Sr4AlIn3Sn4 (P3m1)

Sr4AlIn3Sn4 was derived from SrGaSn (P63/mmc) by replacing Ga by In, then replacing 25% of the In by Al in an ordered pattern.

How was it computed?
We optimised the atoms and lattice with plane-wave r2SCAN in VASP, keeping the symmetry. For comparison we relaxed it with PBEsol (VASP) and the machine-learned potential PET-MAD-S 1.6.

Computing times, on virtual CPUs of a shared Intel Xeon server
Method | k-points | One run
r2SCAN (VASP) | 8×8×2 | not given
r2SCAN (GPAW) | 8×8×2 | 13 min on 8 CPUs
PBEsol (VASP) | 8×8×2 | not given
LAK (VASP) | 8×8×2 | not given
HSE06 (VASP) | 5×5×1 | not given
PET-MAD-S 1.6 | n/a | under 1 s on 1 CPU
One run is the wall time to compute the 12-atom cell from scratch, at fixed geometry with those k-points, plus any analysis of its bands, orbitals and charges, which differs between methods.

Where are the atoms?
The crystal is trigonal, P3m1 (No. 156), with a = 4.767 Å, c = 18.847 Å. Its sites are Al 1c (2/3, 1/3, 0.8441); In 1b (1/3, 2/3, 0.3422), 1c (2/3, 1/3, 0.6629), 1b (1/3, 2/3, 0.1559); Sr 1a (0, 0, 0.9960), 1a (0, 0, 0.2490), 1a (0, 0, 0.5029), 1a (0, 0, 0.7531); Sn 1b (1/3, 2/3, 0.6132), 1c (2/3, 1/3, 0.1072), 1c (2/3, 1/3, 0.3909), 1b (1/3, 2/3, 0.8825).

What does the calculation predict?
Property | Method and value
Formation energy (eV/atom) | r2SCAN gives −0.602, PBEsol gives −0.529, PET-MAD-S 1.6 gives −0.599
Volume per atom (Å³) | r2SCAN gives 30.91, PBEsol gives 29.70, PET-MAD-S 1.6 gives 30.92
Bulk modulus (GPa) | PET-MAD-S 1.6 gives 37

It has no band gap in r2SCAN.

What is known of its stability?
At 0 K, PET-MAD-S 1.6 finds no imaginary vibration in a supercell of 48 atoms. Its r2SCAN energy of mixing from SrInSn and SrAlSn in the P63/mmc structure is +6 meV/atom.